Relaxed structures: ScTiNi

In ScTiNi, one Ti atom in 9 was replaced by V or Hf. All runs used one cell of 27 atoms, in which the atoms and the lattice relaxed.

V substituting for Ti in ScTiNi (P-62m), 1 in 9, spin-polarized, relaxed in r2SCAN:
27
Lattice="6.2923 0.0088 4.3826 -3.1384 5.4358 4.3823 -3.1538 -5.4449 4.3826" pbc="T T T"
Ti -0.829 -1.348 2.185
Ti 1.582 0.044 2.185
V -0.779 1.35 2.189
Sc -1.867 -3.203 4.368
Sc 1.275 -2.209 4.386
Sc -2.567 0.01 4.39
Sc 3.708 0.015 4.368
Sc 1.275 2.228 4.39
Sc -1.839 3.185 4.373
Ni -0.004 0.007 4.484
Ti 2.326 -4.029 6.535
Ni 0.002 -3.629 6.577
Ni -3.164 -1.89 6.573
Ni 3.142 -1.816 6.577
Ti -0.836 -1.421 6.585
Ti -4.631 -0.011 6.57
Ti 1.649 0.014 6.585
Ti -0.826 1.431 6.615
Ni -3.154 1.84 6.57
Ni 3.219 1.796 6.573
Ni -0.016 3.652 6.57
Ti 2.325 4.005 6.57
Sc 1.302 -2.256 8.772
Sc -2.602 -0.001 8.771
Ni 0.004 -0.008 8.764
Sc 1.302 2.253 8.771
Ni 0.008 -0.013 13.046

V substituting for Ti in ScTiNi (P-62m), 1 in 9, spin-polarized, relaxed in PBEsol:
27
Lattice="6.2623 0.0313 4.3167 -3.1044 5.377 4.3173 -3.1583 -5.4076 4.3167" pbc="T T T"
Ti -0.824 -1.324 2.15
Ti 1.558 0.051 2.15
V -0.768 1.331 2.162
Sc -1.867 -3.173 4.307
Sc 1.263 -2.187 4.319
Sc -2.57 0.003 4.318
Sc 3.681 0.031 4.307
Sc 1.283 2.227 4.318
Sc -1.815 3.144 4.3
Ni -0.021 0.037 4.393
Ti 2.308 -3.998 6.446
Ni -0.012 -3.601 6.475
Ni -3.146 -1.907 6.477
Ni 3.124 -1.79 6.475
Ti -0.822 -1.397 6.486
Ti -4.614 -0.039 6.472
Ti 1.621 0.013 6.486
Ti -0.815 1.411 6.504
Ni -3.14 1.809 6.473
Ni 3.224 1.771 6.477
Ni 0.003 3.624 6.473
Ti 2.341 3.976 6.472
Sc 1.298 -2.249 8.648
Sc -2.593 -0.007 8.642
Ni 0.004 -0.007 8.628
Sc 1.303 2.242 8.642
Ni -0.009 0.015 12.881

Hf substituting for Ti in ScTiNi (P-62m), 1 in 9, relaxed in r2SCAN:
27
Lattice="6.3298 -0.0117 4.3894 -3.1752 5.4996 4.3896 -3.1547 -5.4876 4.3894" pbc="T T T"
Ti -0.81 -1.488 2.196
Ti 1.693 -0.043 2.196
Hf -0.824 1.428 2.199
Sc -1.837 -3.235 4.386
Sc 1.315 -2.278 4.39
Sc -2.612 -0.017 4.402
Ni 0.017 -0.029 4.389
Sc 3.72 -0.026 4.386
Sc 1.321 2.254 4.402
Sc -1.884 3.263 4.397
Ni -3.173 5.496 4.388
Ti 2.336 -4.046 6.608
Ni -0.004 -3.67 6.585
Ni 3.18 -1.831 6.585
Ni -3.145 -1.716 6.584
Ti -0.812 -1.443 6.588
Ti -4.704 0.046 6.578
Ti 1.656 -0.019 6.588
Ti -0.815 1.411 6.557
Ni -3.145 1.82 6.584
Ni 3.059 1.866 6.584
Ni -0.004 3.633 6.584
Ti 2.312 4.096 6.578
Sc 1.289 -2.233 8.771
Sc -2.593 0.007 8.77
Ni -0.003 0.005 8.779
Sc 1.291 2.249 8.77

Hf substituting for Ti in ScTiNi (P-62m), 1 in 9, relaxed in PBEsol:
27
Lattice="6.2929 -0.0112 4.3277 -3.1561 5.4665 4.3277 -3.1368 -5.4554 4.3277" pbc="T T T"
Ti -0.798 -1.465 2.165
Ti 1.668 -0.041 2.165
Hf -0.814 1.411 2.168
Sc -1.823 -3.209 4.324
Sc 1.311 -2.271 4.328
Sc -2.604 -0.016 4.339
Ni 0.019 -0.033 4.331
Sc 3.69 -0.026 4.324
Sc 1.316 2.247 4.339
Sc -1.869 3.237 4.336
Ni -3.152 5.46 4.324
Ti 2.33 -4.035 6.512
Ni -0.004 -3.648 6.493
Ni 3.161 -1.821 6.493
Ni -3.125 -1.708 6.491
Ti -0.798 -1.422 6.495
Ti -4.69 0.042 6.486
Ti 1.63 -0.02 6.495
Ti -0.803 1.391 6.468
Ni -3.128 1.809 6.491
Ni 3.042 1.853 6.491
Ni -0.003 3.613 6.491
Ti 2.309 4.083 6.486
Sc 1.284 -2.224 8.647
Sc -2.587 0.006 8.648
Sc 1.288 2.243 8.648
Ni -0.006 0.01 8.654
